Computed properties of Mo3In (P4/mmm)

Mo3In was modelled from Ta3In (P4/mmm) by replacing Ta by Mo.

Structure relaxed by r2SCAN in a DFT program. Relaxed separately: the hybrid HSE06.

Computing times, on virtual CPUs of a shared AMD EPYC server
Method | k-points | One run
r2SCAN | 11×11×6 | 31 s on 1 CPU
r2SCAN+SOC | 11×11×6 | 51 s on 1 CPU
HSE06 | 9×9×5 | 44 s on 2 CPUs
HSE12s | 9×9×5 | 46 s on 2 CPUs
One run is the wall time to compute the 4-atom cell from scratch, at fixed geometry with those k-points, plus any analysis of its bands, orbitals and charges, which differs between methods.

A machine-learned potential finds that this structure, once disturbed, distorts and gains at least 16 meV per atom. The plasma energy is the unscreened one, from the bands' slopes on the Fermi surface, which was sampled on a fine grid of its own, and not on the k-mesh. It is not the plasmon's energy, which is shifted by transitions between bands. Among metals that have been measured, Drude fits to optical data mostly come within 10% of such values for simple and noble metals. They are up to about 40% lower for transition metals and their compounds, and lower still for strongly correlated ones. The mean over directions is a root mean square. The product ρλ of resistivity and mean free path follows from the Fermi surface alone, which was sampled on a fine grid of its own, and not on the k-mesh. It assumes one mean free path λ for all electrons, and gives neither ρ nor λ by itself. The smaller it is, the less resistivity a thin film's or wire's surfaces add. As a guide to real films it is rough: among metals that have been measured, fits to resistivity against thickness match it for some, and are larger for most, at times tenfold. The mean over directions is a harmonic one. HSE06 tends to make a metal's bands too wide and its moments too large, so a GGA is often nearer to measurement.

The crystal is tetragonal, P4/mmm (No. 123), with a = 3.330 Å, c = 6.137 Å. Its sites are In 1b (0, 0, 1/2); Mo 1a (0, 0, 0), 2h (1/2, 1/2, 0.218).

At 0 K, PBEsol in a DFT program finds no imaginary vibration at the zone centre. In r2SCAN it is unstable against its elements.

Property | Method and value
Formation energy (eV/atom) | r2SCAN gives 0.242, HSE06 gives 0.270
Volume per atom (Å³) | r2SCAN gives 17.01, HSE06 gives 16.87
Drude plasma energy (mean over directions), in eV | r2SCAN gives 3.72
Resistivity times mean free path, ρλ (mean over directions), in 10⁻¹⁶ Ω m² | r2SCAN gives 15.2

It has no band gap in r2SCAN, and the states at the Fermi level are mainly Mo d. It has none in HSE06 or HSE12s either. The machine-learned potential SevenNet-l3i5 has no result, as it relaxes the parent to another structure.